Relaxed structures: NpGa3

In NpGa3, every Ga atom was replaced by Al, Zn, In or Sn. Each began in the structure of NpGa3, and the atoms and the lattice relaxed within its symmetry.

NpGa3 (Pm-3m), spin-polarized, relaxed in PBEsol (our DFT code):
{"group": "Pm-3m", "cell": {"a": 4.185}, "sites": [["Ga", "3c", 0, 0.5, 0.5], ["Np", "1a", 0, 0, 0]]}

NpGa3 (Pm-3m), spin-polarized, relaxed in optPBE-vdW (VASP):
{"group": "Pm-3m", "cell": {"a": 4.274}, "sites": [["Ga", "3c", 0, 0.5, 0.5], ["Np", "1a", 0, 0, 0]]}

NpGa3 (Pm-3m), spin-polarized, relaxed in LDA (our DFT code):
{"group": "Pm-3m", "cell": {"a": 4.142}, "sites": [["Ga", "3c", 0, 0.5, 0.5], ["Np", "1a", 0, 0, 0]]}

NpGa3 (Pm-3m), spin-polarized, relaxed in r2SCAN (our DFT code):
{"group": "Pm-3m", "cell": {"a": 4.235}, "sites": [["Ga", "3c", 0, 0.5, 0.5], ["Np", "1a", 0, 0, 0]]}

NpGa3 (Pm-3m), spin-polarized, relaxed in HSE06 (our DFT code):
{"group": "Pm-3m", "cell": {"a": 4.258}, "sites": [["Ga", "3c", 0, 0.5, 0.5], ["Np", "1a", 0, 0, 0]]}

NpAl3 (Pm-3m), spin-polarized, relaxed in HSE06 (our DFT code):
{"group": "Pm-3m", "cell": {"a": 4.238}, "sites": [["Al", "3c", 0, 0.5, 0.5], ["Np", "1a", 0, 0, 0]]}

NpZn3 (Pm-3m), spin-polarized, not the ground state, unstable to distortion according to a learned potential, relaxed in optPBE-vdW (VASP):
{"group": "Pm-3m", "cell": {"a": 4.322}, "sites": [["Np", "1a", 0, 0, 0], ["Zn", "3c", 0, 0.5, 0.5]]}

NpZn3 (Pm-3m), spin-polarized, not the ground state, unstable to distortion according to a learned potential, relaxed in LDA (our DFT code):
{"group": "Pm-3m", "cell": {"a": 4.15}, "sites": [["Np", "1a", 0, 0, 0], ["Zn", "3c", 0, 0.5, 0.5]]}

NpZn3 (Pm-3m), spin-polarized, not the ground state, unstable to distortion according to a learned potential, relaxed in r2SCAN (our DFT code):
{"group": "Pm-3m", "cell": {"a": 4.263}, "sites": [["Np", "1a", 0, 0, 0], ["Zn", "3c", 0, 0.5, 0.5]]}

NpZn3 (Pm-3m), spin-polarized, not the ground state, unstable to distortion according to a learned potential, relaxed in HSE06 (our DFT code):
{"group": "Pm-3m", "cell": {"a": 4.293}, "sites": [["Np", "1a", 0, 0, 0], ["Zn", "3c", 0, 0.5, 0.5]]}

NpIn3 (Pm-3m), spin-polarized, relaxed in optPBE-vdW (VASP):
{"group": "Pm-3m", "cell": {"a": 4.661}, "sites": [["In", "3c", 0, 0.5, 0.5], ["Np", "1a", 0, 0, 0]]}

NpIn3 (Pm-3m), spin-polarized, relaxed in r2SCAN (our DFT code):
{"group": "Pm-3m", "cell": {"a": 4.629}, "sites": [["In", "3c", 0, 0.5, 0.5], ["Np", "1a", 0, 0, 0]]}

NpIn3 (Pm-3m), spin-polarized, relaxed in HSE06 (our DFT code):
{"group": "Pm-3m", "cell": {"a": 4.629}, "sites": [["In", "3c", 0, 0.5, 0.5], ["Np", "1a", 0, 0, 0]]}

NpSn3 (Pm-3m), spin-polarized, relaxed in PBEsol (our DFT code):
{"group": "Pm-3m", "cell": {"a": 4.573}, "sites": [["Np", "1a", 0, 0, 0], ["Sn", "3c", 0, 0.5, 0.5]]}

NpSn3 (Pm-3m), spin-polarized, relaxed in optPBE-vdW (VASP):
{"group": "Pm-3m", "cell": {"a": 4.688}, "sites": [["Np", "1a", 0, 0, 0], ["Sn", "3c", 0, 0.5, 0.5]]}

NpSn3 (Pm-3m), spin-polarized, relaxed in r2SCAN (our DFT code):
{"group": "Pm-3m", "cell": {"a": 4.696}, "sites": [["Np", "1a", 0, 0, 0], ["Sn", "3c", 0, 0.5, 0.5]]}

NpSn3 (Pm-3m), spin-polarized, relaxed in HSE06 (our DFT code):
{"group": "Pm-3m", "cell": {"a": 4.711}, "sites": [["Np", "1a", 0, 0, 0], ["Sn", "3c", 0, 0.5, 0.5]]}
